Relaxed structures: CoPdAu2In

One point defect at a time was put into CoPdAu2In: In vacancy; In-on-Au antisite (11-fold site); Co-on-Au antisite (8-fold site). The perfect cell has 30 atoms. Its lattice was held, and the atoms relaxed.

A neutral In vacancy in CoPdAu2In (P3m1), 30-atom cell, spin-polarized, relaxed in r2SCAN:
{"group": "P31m", "cell": {"a": 7.454, "c": 11.364}, "sites": [["Au", "1a", 0, 0, 0.4459], ["Au", "1a", 0, 0, 0.9772], ["Au", "2b", "1/3", "2/3", 0.4681], ["Au", "2b", "1/3", "2/3", 0.9663], ["Au", "3c", 0, 0.6671, 0.0874], ["Au", "3c", 0, 0.6758, 0.5844], ["Co", "3c", 0, 0.33, 0.9111], ["Co", "3c", 0, 0.3343, 0.3956], ["In", "1a", 0, 0, 0.7161], ["In", "2b", "1/3", "2/3", 0.2153], ["In", "2b", "1/3", "2/3", 0.7142], ["Pd", "3c", 0, 0.6634, 0.3298], ["Pd", "3c", 0, 0.6669, 0.8309]]}

A neutral In vacancy in CoPdAu2In (P3m1), 30-atom cell, spin-polarized, relaxed in PBEsol:
{"group": "P31m", "cell": {"a": 7.363, "c": 11.215}, "sites": [["Au", "1a", 0, 0, 0.0239], ["Au", "1a", 0, 0, 0.5534], ["Au", "2b", "1/3", "2/3", 0.0326], ["Au", "2b", "1/3", "2/3", 0.5307], ["Au", "3c", 0, 0.3235, 0.4152], ["Au", "3c", 0, 0.3318, 0.9123], ["Co", "3c", 0, 0.6622, 0.6096], ["Co", "3c", 0, 0.6698, 0.0944], ["In", "1a", 0, 0, 0.2822], ["In", "2b", "1/3", "2/3", 0.2842], ["In", "2b", "1/3", "2/3", 0.7829], ["Pd", "3c", 0, 0.3307, 0.6679], ["Pd", "3c", 0, 0.3332, 0.1657]]}

A neutral In-on-Au antisite (11-fold site) in CoPdAu2In (P3m1), 30-atom cell, spin-polarized, relaxed in r2SCAN:
{"group": "P31m", "cell": {"a": 7.454, "c": 11.364}, "sites": [["Au", "1a", 0, 0, 0.9674], ["Au", "2b", "1/3", "2/3", 0.4676], ["Au", "2b", "1/3", "2/3", 0.9666], ["Au", "3c", 0, 0.6627, 0.0853], ["Au", "3c", 0, 0.6696, 0.5864], ["Co", "3c", 0, 0.3327, 0.9051], ["Co", "3c", 0, 0.343, 0.3967], ["In", "1a", 0, 0, 0.2069], ["In", "1a", 0, 0, 0.4681], ["In", "1a", 0, 0, 0.7235], ["In", "2b", "1/3", "2/3", 0.2161], ["In", "2b", "1/3", "2/3", 0.7148], ["Pd", "3c", 0, 0.664, 0.8309], ["Pd", "3c", 0, 0.6778, 0.3301]]}

A neutral In-on-Au antisite (11-fold site) in CoPdAu2In (P3m1), 30-atom cell, spin-polarized, relaxed in PBEsol:
{"group": "P31m", "cell": {"a": 7.363, "c": 11.215}, "sites": [["Au", "1a", 0, 0, 0.0311], ["Au", "2b", "1/3", "2/3", 0.0329], ["Au", "2b", "1/3", "2/3", 0.5326], ["Au", "3c", 0, 0.332, 0.4129], ["Au", "3c", 0, 0.3366, 0.9142], ["Co", "3c", 0, 0.6598, 0.6095], ["Co", "3c", 0, 0.6678, 0.0994], ["In", "1a", 0, 0, 0.275], ["In", "1a", 0, 0, 0.5305], ["In", "1a", 0, 0, 0.79], ["In", "2b", "1/3", "2/3", 0.2842], ["In", "2b", "1/3", "2/3", 0.783], ["Pd", "3c", 0, 0.3257, 0.6673], ["Pd", "3c", 0, 0.3361, 0.1661]]}

A neutral Co-on-Au antisite (8-fold site) in CoPdAu2In (P3m1), 30-atom cell, spin-polarized, relaxed in r2SCAN:
{"group": "P31m", "cell": {"a": 7.454, "c": 11.364}, "sites": [["Au", "1a", 0, 0, 0.5836], ["Au", "2b", "1/3", "2/3", 0.0849], ["Au", "2b", "1/3", "2/3", 0.5869], ["Au", "3c", 0, 0.3244, 0.9702], ["Au", "3c", 0, 0.3334, 0.4662], ["Co", "1a", 0, 0, 0.0764], ["Co", "3c", 0, 0.6629, 0.9072], ["Co", "3c", 0, 0.6685, 0.401], ["In", "3c", 0, 0.3319, 0.7158], ["In", "3c", 0, 0.3324, 0.2143], ["Pd", "1a", 0, 0, 0.3164], ["Pd", "1a", 0, 0, 0.8319], ["Pd", "2b", "1/3", "2/3", 0.3301], ["Pd", "2b", "1/3", "2/3", 0.8319]]}

A neutral Co-on-Au antisite (8-fold site) in CoPdAu2In (P3m1), 30-atom cell, spin-polarized, relaxed in PBEsol:
{"group": "P31m", "cell": {"a": 7.363, "c": 11.215}, "sites": [["Au", "1a", 0, 0, 0.4196], ["Au", "2b", "1/3", "2/3", 0.4121], ["Au", "2b", "1/3", "2/3", 0.9127], ["Au", "3c", 0, 0.6648, 0.5351], ["Au", "3c", 0, 0.6702, 0.0318], ["Co", "1a", 0, 0, 0.9386], ["Co", "3c", 0, 0.3312, 0.0847], ["Co", "3c", 0, 0.3313, 0.6052], ["In", "3c", 0, 0.6675, 0.284], ["In", "3c", 0, 0.6771, 0.7874], ["Pd", "1a", 0, 0, 0.1702], ["Pd", "1a", 0, 0, 0.6769], ["Pd", "2b", "1/3", "2/3", 0.1629], ["Pd", "2b", "1/3", "2/3", 0.6672]]}
